Tetragonal PtCoNi2Al4 from first principles

This crystal was derived from PtNi3Al4 (P4/mmm) by replacing 33.3% of the Ni by Co in an ordered pattern.

Method
VASP relaxed the cell in PBE, with PBE PAW potentials (Al, Co, Ni, Pt), a 450 eV cutoff, Gaussian smearing of 0.1 eV. That geometry also served for SCAN (VASP). A copy was also relaxed with the machine-learned potential SevenNet-l3i5.

Computing times, on virtual CPUs of a shared server
Method | k-points | One run
PBE (VASP) | 13×13×3 | 5.6 min on 1 CPU
SCAN (VASP) | 13×13×3 | 13 min on 4 CPUs
SevenNet-l3i5 | n/a | under 1 s on 1 CPU
One run is the wall time to compute the 8-atom cell from scratch, at fixed geometry with those k-points, plus any analysis of its bands, orbitals and charges, which differs between methods.

The density of states is a broadened average over interpolated bands, and can be 20% or more from the value at the Fermi level itself. Bulk PtCoNi2Al4 was computed with parallel spins. At its relaxed geometry under PBE, the lower of two antiparallel starts ends within 15 meV per magnetic atom, so the true order is left open.

Structure
Tetragonal, P4mm (No. 99), with a = 2.914 Å, c = 11.920 Å
Al 1a (0, 0, 0.8591), 1a (0, 0, 0.1445), 1a (0, 0, 0.3775), 1a (0, 0, 0.6194)
Co 1b (1/2, 1/2, 0.2599)
Ni 1b (1/2, 1/2, 0.4982), 1b (1/2, 1/2, 0.7389)
Pt 1b (1/2, 1/2, 0.0026)

Stability
At 0 K, SevenNet-l3i5 finds it unstable, with imaginary vibration in a supercell of 32 atoms (down to 49i cm⁻¹).

Properties
Property | Method and value
Formation energy (eV/atom) | PBE gives −0.710, SevenNet-l3i5 gives −0.744
Spin moment per atom (μB) | PBE gives 0.06, SCAN gives 0.09
Volume per atom (Å³) | PBE gives 12.65, SevenNet-l3i5 gives 12.62
Bulk modulus (GPa) | SevenNet-l3i5 gives 172
Density of states within 0.4 eV of E_F (states/eV per atom) | PBE gives 0.44, SCAN gives 0.39

It has no band gap in PBE. The force field EAM has no result, as it relaxes the crystal to another structure.